Relaxed structures: ZnTe

In ZnTe, one Zn atom in 12 was replaced by Be, C or Ta. All runs used one cell of 24 atoms, in which the atoms and the lattice relaxed.

ZnTe (P6422), relaxed in N12 (VASP):
{"group": "P6_422", "cell": {"a": 4.275, "c": 9.606}, "sites": [["Te", "3d", 0, 0.5, "5/6"], ["Zn", "3c", 0, 0.5, "1/3"]]}

Be substituting for Zn in ZnTe (P6422), 1 in 12, relaxed in HSE06 (our DFT code):
{"group": "C222", "cell": {"a": 8.627, "b": 14.745, "c": 9.67}, "sites": [["Be", "2d", 0, 0, 0.5], ["Te", "2a", 0, 0, 0], ["Te", "2b", 0, 0.5, 0], ["Te", "4k", 0.25, 0.25, 0.0033], ["Te", "8l", 0.1212, 0.1173, 0.3424], ["Te", "8l", 0.1217, 0.3733, 0.6675], ["Zn", "2c", 0, 0.5, 0.5], ["Zn", "4k", 0.25, 0.25, 0.4975], ["Zn", "8l", 0.1256, 0.1246, 0.8307], ["Zn", "8l", 0.1302, 0.3772, 0.1693]]}

Be substituting for Zn in ZnTe (P6422), 1 in 12, relaxed in PBEsol (our DFT code):
{"group": "C222", "cell": {"a": 8.526, "b": 14.59, "c": 9.52}, "sites": [["Be", "2d", 0, 0, 0.5], ["Te", "2a", 0, 0, 0], ["Te", "2b", 0, 0.5, 0], ["Te", "4k", 0.25, 0.25, 0.0029], ["Te", "8l", 0.1214, 0.1177, 0.3416], ["Te", "8l", 0.1217, 0.3732, 0.6673], ["Zn", "2c", 0, 0.5, 0.5], ["Zn", "4k", 0.25, 0.25, 0.4969], ["Zn", "8l", 0.1257, 0.1248, 0.8309], ["Zn", "8l", 0.1303, 0.3772, 0.1693]]}

Be substituting for Zn in ZnTe (P6422), 1 in 12, relaxed in r2SCAN (our DFT code):
{"group": "C222", "cell": {"a": 8.598, "b": 14.719, "c": 9.666}, "sites": [["Be", "2d", 0, 0, 0.5], ["Te", "2a", 0, 0, 0], ["Te", "2b", 0, 0.5, 0], ["Te", "4k", 0.25, 0.25, 0.0031], ["Te", "8l", 0.1215, 0.1182, 0.3413], ["Te", "8l", 0.1219, 0.3734, 0.6674], ["Zn", "2c", 0, 0.5, 0.5], ["Zn", "4k", 0.25, 0.25, 0.4977], ["Zn", "8l", 0.1257, 0.1247, 0.8312], ["Zn", "8l", 0.1296, 0.3769, 0.1691]]}

Be substituting for Zn in ZnTe (P6422), 1 in 12, relaxed in N12 (VASP):
{"group": "C222", "cell": {"a": 8.553, "b": 14.62, "c": 9.547}, "sites": [["Be", "2d", 0, 0, 0.5], ["Te", "2a", 0, 0, 0], ["Te", "2b", 0, 0.5, 0], ["Te", "4k", 0.25, 0.25, 0.0027], ["Te", "8l", 0.1216, 0.1174, 0.3416], ["Te", "8l", 0.1216, 0.3732, 0.6673], ["Zn", "2c", 0, 0.5, 0.5], ["Zn", "4k", 0.25, 0.25, 0.497], ["Zn", "8l", 0.1259, 0.1244, 0.8304], ["Zn", "8l", 0.13, 0.3772, 0.1691]]}

Be substituting for Zn in ZnTe (P6422), 1 in 12, relaxed in r2SCAN+rVV10 (our DFT code):
{"group": "C222", "cell": {"a": 8.547, "b": 14.632, "c": 9.622}, "sites": [["Be", "2d", 0, 0, 0.5], ["Te", "2a", 0, 0, 0], ["Te", "2b", 0, 0.5, 0], ["Te", "4k", 0.25, 0.25, 0.0032], ["Te", "8l", 0.1215, 0.1182, 0.3412], ["Te", "8l", 0.1219, 0.3733, 0.6674], ["Zn", "2c", 0, 0.5, 0.5], ["Zn", "4k", 0.25, 0.25, 0.4973], ["Zn", "8l", 0.1257, 0.1248, 0.8312], ["Zn", "8l", 0.1297, 0.377, 0.1692]]}

C substituting for Zn in ZnTe (P6422), 1 in 12, relaxed in HSE06 (our DFT code):
{"group": "C222", "cell": {"a": 8.639, "b": 14.661, "c": 9.664}, "sites": [["C", "2d", 0, 0, 0.5], ["Te", "2a", 0, 0, 0], ["Te", "2b", 0, 0.5, 0], ["Te", "4k", 0.25, 0.25, 0.0044], ["Te", "8l", 0.1201, 0.1145, 0.3439], ["Te", "8l", 0.1209, 0.3725, 0.6674], ["Zn", "2c", 0, 0.5, 0.5], ["Zn", "4k", 0.25, 0.25, 0.4955], ["Zn", "8l", 0.1267, 0.1235, 0.8295], ["Zn", "8l", 0.1297, 0.3768, 0.17]]}

C substituting for Zn in ZnTe (P6422), 1 in 12, relaxed in PBEsol (our DFT code):
{"group": "C222", "cell": {"a": 8.536, "b": 14.48, "c": 9.526}, "sites": [["C", "2d", 0, 0, 0.5], ["Te", "2a", 0, 0, 0], ["Te", "2b", 0, 0.5, 0], ["Te", "4k", 0.25, 0.25, 0.0042], ["Te", "8l", 0.1207, 0.3718, 0.6669], ["Te", "8l", 0.1208, 0.1137, 0.3431], ["Zn", "2c", 0, 0.5, 0.5], ["Zn", "4k", 0.25, 0.25, 0.4931], ["Zn", "8l", 0.127, 0.1236, 0.8293], ["Zn", "8l", 0.1297, 0.3769, 0.1701]]}

C substituting for Zn in ZnTe (P6422), 1 in 12, relaxed in r2SCAN (our DFT code):
{"group": "C222", "cell": {"a": 8.606, "b": 14.646, "c": 9.662}, "sites": [["C", "2d", 0, 0, 0.5], ["Te", "2a", 0, 0, 0], ["Te", "2b", 0, 0.5, 0], ["Te", "4k", 0.25, 0.25, 0.004], ["Te", "8l", 0.1212, 0.116, 0.3419], ["Te", "8l", 0.1216, 0.3728, 0.6671], ["Zn", "2c", 0, 0.5, 0.5], ["Zn", "4k", 0.25, 0.25, 0.4956], ["Zn", "8l", 0.1267, 0.1235, 0.8299], ["Zn", "8l", 0.1287, 0.3764, 0.1696]]}

C substituting for Zn in ZnTe (P6422), 1 in 12, relaxed in N12 (VASP):
{"group": "C222", "cell": {"a": 8.565, "b": 14.512, "c": 9.541}, "sites": [["C", "2a", 0, 0, 0], ["Te", "2c", 0, 0.5, 0.5], ["Te", "2d", 0, 0, 0.5], ["Te", "4k", 0.25, 0.25, 0.5044], ["Te", "8l", 0.1206, 0.3719, 0.167], ["Te", "8l", 0.1208, 0.1135, 0.8434], ["Zn", "2b", 0, 0.5, 0], ["Zn", "4k", 0.25, 0.25, 0.9935], ["Zn", "8l", 0.1269, 0.1235, 0.3291], ["Zn", "8l", 0.1297, 0.377, 0.6701]]}

C substituting for Zn in ZnTe (P6422), 1 in 12, relaxed in r2SCAN+rVV10 (our DFT code):
{"group": "C222", "cell": {"a": 8.553, "b": 14.55, "c": 9.622}, "sites": [["C", "2d", 0, 0, 0.5], ["Te", "2a", 0, 0, 0], ["Te", "2b", 0, 0.5, 0], ["Te", "4k", 0.25, 0.25, 0.004], ["Te", "8l", 0.1212, 0.1158, 0.3419], ["Te", "8l", 0.1215, 0.3726, 0.6671], ["Zn", "2c", 0, 0.5, 0.5], ["Zn", "4k", 0.25, 0.25, 0.4951], ["Zn", "8l", 0.1267, 0.1237, 0.8299], ["Zn", "8l", 0.1289, 0.3765, 0.1698]]}

Ta substituting for Zn in ZnTe (P6422), 1 in 12, spin-polarized, relaxed in HSE06 (our DFT code):
24
Lattice="8.4381 0 0 -4.2191 7.5151 -0.1509 0 -0.1996 9.8333" pbc="T T T"
Zn 0.942 1.839 -0.037
Zn 3.19 5.892 0.035
Te 3.139 2.069 1.462
Te 7.296 1.82 1.628
Te 0.804 5.636 1.578
Te -3.051 5.794 1.654
Zn 4.277 3.818 3.128
Ta 3.128 -0.067 3.276
Zn 6.3 -0.067 3.276
Zn 0.058 3.564 3.272
Te 1.168 1.588 4.746
Te 5.023 1.746 4.823
Te 3.077 5.563 4.772
Te -1.08 5.313 4.938
Zn 7.409 1.49 6.365
Zn 5.161 5.543 6.437
Zn 1.018 5.371 6.526
Zn 2.992 1.871 6.657
Te -0.058 3.433 8.071
Te 2.083 -0.166 8.192
Te 6.256 -0.166 8.192
Te 4.161 3.75 8.163
Zn -1.227 5.311 9.577
Zn 5.237 1.811 9.708

Ta substituting for Zn in ZnTe (P6422), 1 in 12, spin-polarized, relaxed in r2SCAN (our DFT code):
24
Lattice="8.4196 0 0 -4.2098 7.4942 -0.1467 0 -0.1935 9.8344" pbc="T T T"
Zn 3.185 5.861 0.018
Te 3.131 2.069 1.459
Te 7.283 1.811 1.629
Te 0.814 5.613 1.573
Te -3.052 5.776 1.649
Zn 4.258 3.812 3.133
Ta 3.128 -0.064 3.276
Zn 6.254 -0.064 3.276
Zn 0.048 3.553 3.272
Te 1.158 1.59 4.756
Te 5.024 1.752 4.832
Te 3.073 5.554 4.776
Te -1.079 5.297 4.946
Zn 7.395 1.504 6.387
Zn 5.149 5.53 6.445
Zn 1.021 5.361 6.525
Zn 2.989 1.863 6.651
Te -0.052 3.439 8.083
Te 2.078 -0.161 8.193
Te 6.237 -0.161 8.193
Te 4.158 3.733 8.157
Zn -1.221 5.309 9.588
Zn 5.231 1.811 9.715
Zn 0.94 1.642 9.795

Ta substituting for Zn in ZnTe (P6422), 1 in 12, spin-polarized, relaxed in N12 (VASP) (doubtful):
24
Lattice="8.3008 0 0 -4.1504 7.3342 -0.1355 0 -0.1753 9.7973" pbc="T T T"
Zn 3.131 5.896 0.266
Te 3.111 1.982 1.427
Te 0.677 5.493 1.482
Te 7.152 1.779 1.65
Te -2.868 5.725 1.735
Zn 4.247 3.712 3.119
Ta 3.239 -0.058 3.264
Zn 6.05 -0.058 3.264
Zn 0.097 3.505 3.273
Te 1.282 1.492 4.657
Te 3.002 5.438 4.742
Te 4.827 1.725 4.91
Te -1.039 5.236 4.964
Zn 7.282 1.321 6.125
Zn 5.008 5.515 6.436
Zn 1.052 5.233 6.577
Zn 2.848 2.031 6.747
Te -0.063 3.23 7.911
Te 2.106 -0.146 8.162
Te 6.22 -0.146 8.162
Te 4.087 3.812 8.278
Zn -1.302 5.012 9.442
Zn 5.202 1.809 9.612
Zn 0.857 1.527 9.753

Ta substituting for Zn in ZnTe (P6422), 1 in 12, spin-polarized, relaxed in r2SCAN+rVV10 (our DFT code):
24
Lattice="8.3664 0 0 -4.1832 7.447 -0.1483 0 -0.1953 9.7863" pbc="T T T"
Zn 0.926 1.813 -0.035
Zn 3.158 5.83 0.03
Te 3.108 2.064 1.451
Te 7.229 1.805 1.625
Te 0.812 5.57 1.553
Te -3.029 5.747 1.645
Zn 4.251 3.786 3.119
Ta 3.121 -0.065 3.26
Zn 6.216 -0.065 3.26
Zn 0.068 3.531 3.252
Te 1.154 1.57 4.727
Te 3.045 5.512 4.747
Te 4.995 1.746 4.819
Te -1.075 5.253 4.92
Zn 7.341 1.487 6.341
Zn 5.109 5.504 6.406
Zn 1.012 5.321 6.497
Zn 2.965 1.861 6.626
Te -0.053 3.402 8.037
Te 4.13 3.72 8.121
Te 2.071 -0.163 8.153
Te 6.197 -0.163 8.153
Zn -1.218 5.26 9.532
Zn 5.196 1.801 9.66
